Relaxed structures: PtSi

Films of PtSi with (001) faces were cut to different thicknesses. Each has the bulk's composition, and bare surfaces. The in-plane lattice was held at the bulk's, and all atoms relaxed.

The (001) surface of PtSi (Pnma), 14.9 Å film, relaxed in PBE (VASP):
20
Lattice="5.6561 0 0 0 3.6358 0 0 0 26.9477" pbc="T T F"
Si 4.585 2.727 6.484
Pt 2.848 0.909 7.349
Pt 5.608 0.909 7.759
Si 1.698 2.727 8.361
Si 3.9 0.909 9.508
Pt 0.041 2.727 10.154
Pt 2.869 2.727 10.824
Si 1.053 0.909 11.46
Si 4.653 2.727 12.474
Pt 2.816 0.909 13.16
Pt 5.644 0.909 13.788
Si 1.825 2.727 14.473
Si 3.881 0.909 15.488
Pt 0.041 2.727 16.124
Pt 2.869 2.727 16.794
Si 1.072 0.909 17.44
Si 4.526 2.727 18.586
Pt 2.779 0.909 19.189
Pt 0.02 0.909 19.599
Si 1.756 2.727 20.463
